Orthorhombic HfTa3C4 from first principles

HfTa3C4 was derived from ZrTa3C4 (Pmmm; itself made from TaC by substitution) by replacing Zr by Hf.

Method
PBE: plane-wave DFT (Quantum ESPRESSO), gave the structure
PET-OMat-S: machine-learned potential, relaxed for itself

Computing times, on virtual CPUs of a shared Intel Xeon (Granite Rapids) server
Method | k-points | One run
PBE (Quantum ESPRESSO) | 13×9×6 | 2.1 min on 8 CPUs
r2SCAN (VASP) | 13×9×6 | not given
PET-OMat-S | n/a | under 1 s on 1 CPU
One run is the wall time to compute the 8-atom cell from scratch, at fixed geometry with those k-points, plus any analysis of its bands, orbitals and charges, which differs between methods.

The density of states is a broadened average over interpolated bands, and can be 20% or more from the value at the Fermi level itself. The formation energy's elemental references include diamond-cubic C. A review of the runs doubts the density of states, as the k-mesh, or the interpolation on it, may be too coarse.

Structure
Orthorhombic, Pmmm (No. 47), with a = 3.192 Å, b = 4.507 Å, c = 6.391 Å
C 2r (0, 1/2, 0.245), 1b (1/2, 0, 0), 1d (1/2, 0, 1/2)
Hf 1h (1/2, 1/2, 1/2)
Ta 2q (0, 0, 0.247), 1f (1/2, 1/2, 0)

Properties
Method | Formation energy (eV/atom) | Volume per atom (Å³) | Bulk modulus (GPa) | Density of states at E_F (states/eV per atom)
PBE | −0.759 | 11.49 | n/a | 0.34
PET-OMat-S | −0.753 | 11.51 | 291 | n/a

It has no band gap in PBE, and the states at the Fermi level are mainly Ta d and C p.

Stability
At 0 K, PET-OMat-S finds no imaginary vibration in a supercell of 32 atoms.